Relaxed structures: Ca2Pd6Ga

In Ca2Pd6Ga, a fraction x of the Ca atoms was replaced by Sr. Every composition used one cell of 9 atoms with 2 of these sites, and the atoms and the lattice relaxed.

Ca2Pd6Ga (C2/m), relaxed in PBEsol (our DFT code):
{"group": "C2/m", "cell": {"a": 9.615, "b": 5.631, "c": 6.057, "beta": 104.56}, "sites": [["Ca", "4i", 0.1431, 0.5, 0.84], ["Ga", "2a", 0, 0, 0], ["Pd", "4i", 0.1195, 0, 0.6881], ["Pd", "8j", 0.1343, 0.2579, 0.3166]]}

Ca2Pd6Ga (C2/m), relaxed in BEEF-vdW (VASP):
{"group": "C2/m", "cell": {"a": 9.963, "b": 5.833, "c": 6.117, "beta": 104.82}, "sites": [["Ca", "4i", 0.1425, 0.5, 0.8332], ["Ga", "2a", 0, 0, 0], ["Pd", "4i", 0.1217, 0, 0.6927], ["Pd", "8j", 0.1332, 0.2591, 0.3126]]}

Ca2Pd6Ga (C2/m), relaxed in r2SCAN+rVV10 (our DFT code):
{"group": "C2/m", "cell": {"a": 9.659, "b": 5.641, "c": 6.07, "beta": 104.59}, "sites": [["Ca", "4i", 0.1429, 0.5, 0.8404], ["Ga", "2a", 0, 0, 0], ["Pd", "4i", 0.1195, 0, 0.6893], ["Pd", "8j", 0.1344, 0.2575, 0.3153]]}

Ca2Pd6Ga (C2/m), relaxed in HSE06 (our DFT code):
{"group": "C2/m", "cell": {"a": 9.854, "b": 5.751, "c": 6.007, "beta": 105.2}, "sites": [["Ca", "4i", 0.1412, 0.5, 0.8311], ["Ga", "2a", 0, 0, 0], ["Pd", "4i", 0.1207, 0, 0.6933], ["Pd", "8j", 0.1343, 0.2577, 0.3108]]}

Ca2Pd6Ga (C2/m), relaxed in HISS (our DFT code):
{"group": "C2/m", "cell": {"a": 9.929, "b": 5.782, "c": 5.941, "beta": 105.67}, "sites": [["Ca", "4i", 0.1406, 0.5, 0.8261], ["Ga", "2a", 0, 0, 0], ["Pd", "4i", 0.1214, 0, 0.6962], ["Pd", "8j", 0.1341, 0.2581, 0.3079]]}

SrCaPd6Ga (Cm), relaxed in PBEsol (our DFT code):
{"group": "Cm", "cell": {"a": 9.737, "b": 5.686, "c": 6.094, "beta": 104.79}, "sites": [["Ca", "2a", 0.1415, 0.5, 0.8333], ["Ga", "2a", 0.0003, 0, 0.0004], ["Pd", "2a", 0.1175, 0, 0.6862], ["Pd", "2a", 0.3815, 0.5, 0.3131], ["Pd", "4b", 0.1358, 0.2576, 0.3185], ["Pd", "4b", 0.3647, 0.2439, 0.6837], ["Sr", "2a", 0.3583, 0, 0.1624]]}

SrCaPd6Ga (Cm), relaxed in BEEF-vdW (VASP):
{"group": "Cm", "cell": {"a": 10.102, "b": 5.893, "c": 6.159, "beta": 105.06}, "sites": [["Ca", "2a", 0.1409, 0.5, 0.8277], ["Ga", "2a", 0.0005, 0, 0.0007], ["Pd", "2a", 0.119, 0, 0.69], ["Pd", "2a", 0.3794, 0.5, 0.3085], ["Pd", "4b", 0.1351, 0.259, 0.3144], ["Pd", "4b", 0.3657, 0.2429, 0.6881], ["Sr", "2a", 0.3588, 0, 0.1681]]}

SrCaPd6Ga (Cm), relaxed in r2SCAN+rVV10 (our DFT code):
{"group": "Cm", "cell": {"a": 9.793, "b": 5.704, "c": 6.103, "beta": 104.85}, "sites": [["Ca", "2a", 0.1411, 0.5, 0.8333], ["Ga", "2a", 0.0003, 0, 0.0002], ["Pd", "2a", 0.1174, 0, 0.6872], ["Pd", "2a", 0.3814, 0.5, 0.3117], ["Pd", "4b", 0.1359, 0.2574, 0.3171], ["Pd", "4b", 0.3646, 0.2442, 0.685], ["Sr", "2a", 0.3588, 0, 0.1633]]}

SrCaPd6Ga (Cm), relaxed in HSE06 (our DFT code):
{"group": "Cm", "cell": {"a": 9.988, "b": 5.804, "c": 6.054, "beta": 105.48}, "sites": [["Ca", "2a", 0.1398, 0.5, 0.8266], ["Ga", "2a", 0.0005, 0, 0.0002], ["Pd", "2a", 0.118, 0, 0.6904], ["Pd", "2a", 0.3802, 0.5, 0.3072], ["Pd", "4b", 0.136, 0.2574, 0.3119], ["Pd", "4b", 0.3644, 0.2446, 0.6897], ["Sr", "2a", 0.3607, 0, 0.1726]]}

SrCaPd6Ga (Cm), relaxed in HISS (our DFT code):
{"group": "Cm", "cell": {"a": 10.047, "b": 5.824, "c": 6.005, "beta": 105.84}, "sites": [["Ca", "2a", 0.1394, 0.5, 0.8234], ["Ga", "2a", 0.0005, 0, 0], ["Pd", "2a", 0.1183, 0, 0.6927], ["Pd", "2a", 0.3798, 0.5, 0.3045], ["Pd", "4b", 0.1357, 0.2574, 0.309], ["Pd", "4b", 0.3645, 0.2446, 0.6922], ["Sr", "2a", 0.3614, 0, 0.177]]}

Sr2Pd6Ga (C2/m), relaxed in PBEsol (our DFT code):
{"group": "C2/m", "cell": {"a": 9.853, "b": 5.737, "c": 6.135, "beta": 105.02}, "sites": [["Ga", "2a", 0, 0, 0], ["Pd", "4i", 0.1166, 0, 0.685], ["Pd", "8j", 0.1367, 0.2556, 0.3182], ["Sr", "4i", 0.1403, 0.5, 0.8329]]}

Sr2Pd6Ga (C2/m), relaxed in BEEF-vdW (VASP):
{"group": "C2/m", "cell": {"a": 10.234, "b": 5.948, "c": 6.204, "beta": 105.3}, "sites": [["Ga", "2a", 0, 0, 0], ["Pd", "4i", 0.1182, 0, 0.6889], ["Pd", "8j", 0.1359, 0.2569, 0.3138], ["Sr", "4i", 0.14, 0.5, 0.828]]}

Sr2Pd6Ga (C2/m), relaxed in HSE06 (our DFT code):
{"group": "C2/m", "cell": {"a": 10.106, "b": 5.85, "c": 6.111, "beta": 105.69}, "sites": [["Ga", "2a", 0, 0, 0], ["Pd", "4i", 0.1172, 0, 0.6899], ["Pd", "8j", 0.1369, 0.2548, 0.3119], ["Sr", "4i", 0.1382, 0.5, 0.8245]]}

Sr2Pd6Ga (C2/m), relaxed in HISS (our DFT code):
{"group": "C2/m", "cell": {"a": 10.157, "b": 5.864, "c": 6.071, "beta": 106.0}, "sites": [["Ga", "2a", 0, 0, 0], ["Pd", "4i", 0.1173, 0, 0.6923], ["Pd", "8j", 0.1367, 0.2546, 0.3092], ["Sr", "4i", 0.1377, 0.5, 0.8212]]}
